Relaxed structures: Ba2Nb13ZnO18

A second Zn atom was put on Nb sites at different distances from the first, in Zn-doped BaNb7O9. All runs used one cell of 34 atoms, in which the atoms and the lattice relaxed.

Ba2Nb13ZnO18 (Fmm2), relaxed in r2SCAN:
{"group": "Fmm2", "cell": {"a": 8.324, "b": 8.443, "c": 24.921}, "sites": [["Ba", "8c", 0, 0.2487, 0.2489], ["Nb", "4a", 0, 0, 0.0864], ["Nb", "4a", 0, 0, 0.4138], ["Nb", "4a", 0, 0, 0.9149], ["Nb", "8b", 0.25, 0.25, 0.0854], ["Nb", "8b", 0.25, 0.25, 0.4146], ["Nb", "8d", 0.2463, 0, 0.6659], ["Nb", "8d", 0.2468, 0, 0.5012], ["Nb", "8d", 0.2495, 0, 0.3337], ["O", "4a", 0, 0, 0.1696], ["O", "4a", 0, 0, 0.3295], ["O", "4a", 0, 0, 0.4958], ["O", "4a", 0, 0, 0.6755], ["O", "4a", 0, 0, 0.8306], ["O", "4a", 0, 0, 0.9999], ["O", "8b", 0.25, 0.25, 0.0001], ["O", "8b", 0.25, 0.25, 0.1694], ["O", "8b", 0.25, 0.25, 0.3306], ["O", "8c", 0, 0.2397, 0.0821], ["O", "8c", 0, 0.2496, 0.9168], ["O", "8d", 0.246, 0, 0.2499], ["Zn", "4a", 0, 0, 0.5866]]}

Ba2Nb13ZnO18 (Fmm2), relaxed in PBEsol:
{"group": "Fmm2", "cell": {"a": 8.273, "b": 8.387, "c": 24.777}, "sites": [["Ba", "8c", 0, 0.2482, 0.2491], ["Nb", "4a", 0, 0, 0.0866], ["Nb", "4a", 0, 0, 0.4137], ["Nb", "4a", 0, 0, 0.9151], ["Nb", "8b", 0.25, 0.25, 0.0853], ["Nb", "8b", 0.25, 0.25, 0.4146], ["Nb", "8d", 0.2459, 0, 0.6666], ["Nb", "8d", 0.2468, 0, 0.5007], ["Nb", "8d", 0.2496, 0, 0.3332], ["O", "4a", 0, 0, 0.1698], ["O", "4a", 0, 0, 0.3294], ["O", "4a", 0, 0, 0.4958], ["O", "4a", 0, 0, 0.6777], ["O", "4a", 0, 0, 0.8304], ["O", "4a", 0, 0, 0.9998], ["O", "8b", 0.25, 0.25, 0], ["O", "8b", 0.25, 0.25, 0.1695], ["O", "8b", 0.25, 0.25, 0.3305], ["O", "8c", 0, 0.2395, 0.0814], ["O", "8c", 0, 0.2496, 0.9165], ["O", "8d", 0.2443, 0, 0.2499], ["Zn", "4a", 0, 0, 0.5871]]}

Ba2Nb13ZnO18 (Fmm2), relaxed in r2SCAN+D3(BJ):
{"group": "Fmm2", "cell": {"a": 8.303, "b": 8.413, "c": 24.813}, "sites": [["Ba", "8c", 0, 0.2489, 0.249], ["Nb", "4a", 0, 0, 0.0865], ["Nb", "4a", 0, 0, 0.4139], ["Nb", "4a", 0, 0, 0.9149], ["Nb", "8b", 0.25, 0.25, 0.0855], ["Nb", "8b", 0.25, 0.25, 0.4146], ["Nb", "8d", 0.2465, 0, 0.666], ["Nb", "8d", 0.247, 0, 0.5012], ["Nb", "8d", 0.2496, 0, 0.3337], ["O", "4a", 0, 0, 0.1701], ["O", "4a", 0, 0, 0.3293], ["O", "4a", 0, 0, 0.4962], ["O", "4a", 0, 0, 0.6746], ["O", "4a", 0, 0, 0.8303], ["O", "4a", 0, 0, 0], ["O", "8b", 0.25, 0.25, 0.0001], ["O", "8b", 0.25, 0.25, 0.1698], ["O", "8b", 0.25, 0.25, 0.3303], ["O", "8c", 0, 0.2406, 0.0821], ["O", "8c", 0, 0.2496, 0.9168], ["O", "8d", 0.2467, 0, 0.2499], ["Zn", "4a", 0, 0, 0.5864]]}

BaNb6ZnO9 (Cm), close pair, relaxed in r2SCAN:
{"group": "Cm", "cell": {"a": 8.355, "b": 8.423, "c": 13.084, "beta": 108.49}, "sites": [["Ba", "4b", 0.2569, 0.2529, 0.0111], ["Nb", "2a", 0.0859, 0, 0.67], ["Nb", "2a", 0.0904, 0.5, 0.6727], ["Nb", "2a", 0.093, 0, 0.1691], ["Nb", "2a", 0.2439, 0.5, 0.4957], ["Nb", "2a", 0.2474, 0, 0.491], ["Nb", "2a", 0.4174, 0.5, 0.8341], ["Nb", "2a", 0.4178, 0, 0.8354], ["Nb", "2a", 0.4218, 0.5, 0.3257], ["Nb", "4b", 0.1573, 0.2511, 0.3276], ["Nb", "4b", 0.3358, 0.2515, 0.6714], ["O", "2a", 0.0026, 0.5, 0.5071], ["O", "2a", 0.17, 0, 0.839], ["O", "2a", 0.1709, 0.5, 0.8415], ["O", "2a", 0.3216, 0, 0.1598], ["O", "2a", 0.34, 0.5, 0.1632], ["O", "2a", 0.4978, 0.5, 0.0024], ["O", "2a", 0.498, 0, 0.9969], ["O", "2a", 0.4991, 0.5, 0.4996], ["O", "4b", 0.0808, 0.2456, 0.1634], ["O", "4b", 0.0833, 0.2496, 0.6658], ["O", "4b", 0.2525, 0.2509, 0.4999], ["O", "4b", 0.4098, 0.2578, 0.3287], ["O", "4b", 0.4206, 0.2499, 0.8395], ["Zn", "2a", 0.0749, 0.5, 0.1565], ["Zn", "2a", 0.4135, 0, 0.3258]]}

BaNb6ZnO9 (Cm), close pair, relaxed in PBEsol:
{"group": "Cm", "cell": {"a": 8.307, "b": 8.378, "c": 12.996, "beta": 108.52}, "sites": [["Ba", "4b", 0.257, 0.2535, 0.0111], ["Nb", "2a", 0.0857, 0, 0.6698], ["Nb", "2a", 0.089, 0.5, 0.6728], ["Nb", "2a", 0.0927, 0, 0.1683], ["Nb", "2a", 0.2446, 0.5, 0.4961], ["Nb", "2a", 0.2485, 0, 0.4921], ["Nb", "2a", 0.4178, 0.5, 0.835], ["Nb", "2a", 0.4186, 0, 0.8369], ["Nb", "2a", 0.4203, 0.5, 0.3252], ["Nb", "4b", 0.1579, 0.2525, 0.3273], ["Nb", "4b", 0.3359, 0.2508, 0.6713], ["O", "2a", 0.0001, 0.5, 0.9981], ["O", "2a", 0.0029, 0.5, 0.507], ["O", "2a", 0.17, 0, 0.8394], ["O", "2a", 0.1712, 0.5, 0.842], ["O", "2a", 0.3204, 0, 0.1565], ["O", "2a", 0.3403, 0.5, 0.1622], ["O", "2a", 0.497, 0.5, 0.0022], ["O", "2a", 0.4993, 0.5, 0.4995], ["O", "4b", 0.08, 0.2445, 0.1622], ["O", "4b", 0.0834, 0.2497, 0.6662], ["O", "4b", 0.252, 0.2508, 0.4997], ["O", "4b", 0.4099, 0.2579, 0.3283], ["O", "4b", 0.4204, 0.25, 0.8399], ["Zn", "2a", 0.0761, 0.5, 0.16], ["Zn", "2a", 0.4125, 0, 0.3248]]}

BaNb6ZnO9 (Pmm2), middle pair, relaxed in r2SCAN:
{"group": "Pmm2", "cell": {"a": 4.133, "b": 4.21, "c": 12.482}, "sites": [["Ba", "1c", 0.5, 0, 0.0014], ["Nb", "1a", 0, 0, 0.3281], ["Nb", "1a", 0, 0, 0.6698], ["Nb", "1b", 0, 0.5, 0.1656], ["Nb", "1b", 0, 0.5, 0.5035], ["Nb", "1b", 0, 0.5, 0.8317], ["Nb", "1d", 0.5, 0.5, 0.6697], ["O", "1a", 0, 0, 0.1593], ["O", "1a", 0, 0, 0.4991], ["O", "1a", 0, 0, 0.8382], ["O", "1b", 0, 0.5, 0.0005], ["O", "1c", 0.5, 0, 0.3326], ["O", "1c", 0.5, 0, 0.6685], ["O", "1d", 0.5, 0.5, 0.1601], ["O", "1d", 0.5, 0.5, 0.5035], ["O", "1d", 0.5, 0.5, 0.839], ["Zn", "1d", 0.5, 0.5, 0.3293]]}

BaNb6ZnO9 (Pmm2), middle pair, relaxed in PBEsol:
{"group": "Pmm2", "cell": {"a": 4.112, "b": 4.178, "c": 12.414}, "sites": [["Ba", "1a", 0, 0, 0.0013], ["Nb", "1b", 0, 0.5, 0.6701], ["Nb", "1c", 0.5, 0, 0.3289], ["Nb", "1c", 0.5, 0, 0.6698], ["Nb", "1d", 0.5, 0.5, 0.1642], ["Nb", "1d", 0.5, 0.5, 0.5029], ["Nb", "1d", 0.5, 0.5, 0.833], ["O", "1a", 0, 0, 0.3326], ["O", "1a", 0, 0, 0.6694], ["O", "1b", 0, 0.5, 0.1578], ["O", "1b", 0, 0.5, 0.5045], ["O", "1b", 0, 0.5, 0.8397], ["O", "1c", 0.5, 0, 0.1594], ["O", "1c", 0.5, 0, 0.4995], ["O", "1c", 0.5, 0, 0.8386], ["O", "1d", 0.5, 0.5, 0.0002], ["Zn", "1b", 0, 0.5, 0.3281]]}

BaNb6ZnO9 (I212121), far pair, relaxed in r2SCAN:
{"group": "I2_12_12_1", "cell": {"a": 5.895, "b": 5.899, "c": 25.02}, "sites": [["Ba", "4b", 0.25, 0.0009, 0], ["Nb", "4a", 0.2433, 0.5, 0.25], ["Nb", "4c", 0, 0.25, 0.1634], ["Nb", "4c", 0, 0.25, 0.6656], ["Nb", "4c", 0, 0.25, 0.8361], ["Nb", "8d", 0.2475, 0.4976, 0.4168], ["O", "4b", 0.25, 0.4972, 0], ["O", "4c", 0, 0.25, 0.0792], ["O", "4c", 0, 0.25, 0.2457], ["O", "4c", 0, 0.25, 0.4222], ["O", "4c", 0, 0.25, 0.5809], ["O", "4c", 0, 0.25, 0.7501], ["O", "4c", 0, 0.25, 0.9199], ["O", "8d", 0.2439, 0.006, 0.8335], ["Zn", "4c", 0, 0.25, 0.336]]}

BaNb6ZnO9 (I212121), far pair, relaxed in PBEsol:
{"group": "I2_12_12_1", "cell": {"a": 5.861, "b": 5.861, "c": 24.892}, "sites": [["Ba", "4b", 0.25, 0.4986, 0.5], ["Nb", "4a", 0.2432, 0, 0.25], ["Nb", "4c", 0, 0.25, 0.3366], ["Nb", "4c", 0, 0.25, 0.6639], ["Nb", "4c", 0, 0.25, 0.8343], ["Nb", "8d", 0.2474, 0.0027, 0.0826], ["O", "4b", 0.25, 0.0045, 0.5], ["O", "4c", 0, 0.25, 0.0765], ["O", "4c", 0, 0.25, 0.2545], ["O", "4c", 0, 0.25, 0.4209], ["O", "4c", 0, 0.25, 0.58], ["O", "4c", 0, 0.25, 0.7498], ["O", "4c", 0, 0.25, 0.9192], ["O", "8d", 0.2435, 0.4939, 0.6665], ["Zn", "4c", 0, 0.25, 0.1636]]}

BaNb6ZnO9 (I212121), far pair, relaxed in r2SCAN+D3(BJ):
{"group": "I2_12_12_1", "cell": {"a": 5.879, "b": 5.881, "c": 24.902}, "sites": [["Ba", "4b", 0.25, 0.4991, 0], ["Nb", "4a", 0.2438, 0, 0.75], ["Nb", "4c", 0, 0.25, 0.1638], ["Nb", "4c", 0, 0.25, 0.3345], ["Nb", "4c", 0, 0.25, 0.8365], ["Nb", "8d", 0.2475, 0.0024, 0.5832], ["O", "4b", 0.25, 0.0023, 0], ["O", "4c", 0, 0.25, 0.0798], ["O", "4c", 0, 0.25, 0.2498], ["O", "4c", 0, 0.25, 0.4194], ["O", "4c", 0, 0.25, 0.578], ["O", "4c", 0, 0.25, 0.7538], ["O", "4c", 0, 0.25, 0.9209], ["O", "8d", 0.2445, 0.4946, 0.1666], ["Zn", "4c", 0, 0.25, 0.6643]]}
